Relaxed structures: MoRu

Films of MoRu with (11-20) faces were cut to different thicknesses. Each has the bulk's composition, and bare surfaces. The in-plane lattice was held at the bulk's, and all atoms relaxed.

The (11-20) surface of MoRu (P-6m2), 4.2 Å film, relaxed in PBE (VASP):
6
Lattice="4.4473 0 0 0 4.797 0 0 0 15.7695" pbc="T T F"
Ru 2.224 0.722 6.615
Mo 0 4.1 6.634
Mo 0 1.514 7.885
Ru 2.224 3.233 7.885
Mo 0 4.1 9.136
Ru 2.224 0.722 9.155

The (11-20) surface of MoRu (P-6m2), 5.5 Å film, relaxed in PBE (VASP):
8
Lattice="4.4473 0 0 0 4.797 0 0 0 17.1543" pbc="T T F"
Ru 2.224 0.725 6.697
Mo 0 4.076 6.681
Ru 2.224 3.195 7.822
Mo 0 1.597 7.852
Ru 2.224 0.796 9.332
Mo 0 3.996 9.302
Mo 0 1.678 10.473
Ru 2.224 3.124 10.457

The (11-20) surface of MoRu (P-6m2), 6.9 Å film, relaxed in PBE (VASP):
10
Lattice="4.4473 0 0 0 4.797 0 0 0 18.5391" pbc="T T F"
Ru 2.224 0.717 6.621
Mo 0 4.079 6.605
Mo 0 1.544 7.835
Ru 2.224 3.224 7.874
Ru 2.224 0.847 9.27
Mo 0 4.01 9.27
Mo 0 1.544 10.704
Ru 2.224 3.224 10.666
Ru 2.224 0.717 11.918
Mo 0 4.079 11.934

The (11-20) surface of MoRu (P-6m2), 8.3 Å film, relaxed in PBE (VASP):
12
Lattice="4.4473 0 0 0 4.797 0 0 0 19.9239" pbc="T T F"
Ru 2.224 0.731 6.63
Mo 0 4.068 6.643
Mo 0 1.536 7.818
Ru 2.224 3.235 7.864
Ru 2.224 0.804 9.261
Mo 0 4.018 9.257
Mo 0 1.62 10.667
Ru 2.224 3.202 10.662
Ru 2.224 0.837 12.06
Mo 0 3.934 12.106
Mo 0 1.669 13.281
Ru 2.224 3.129 13.294
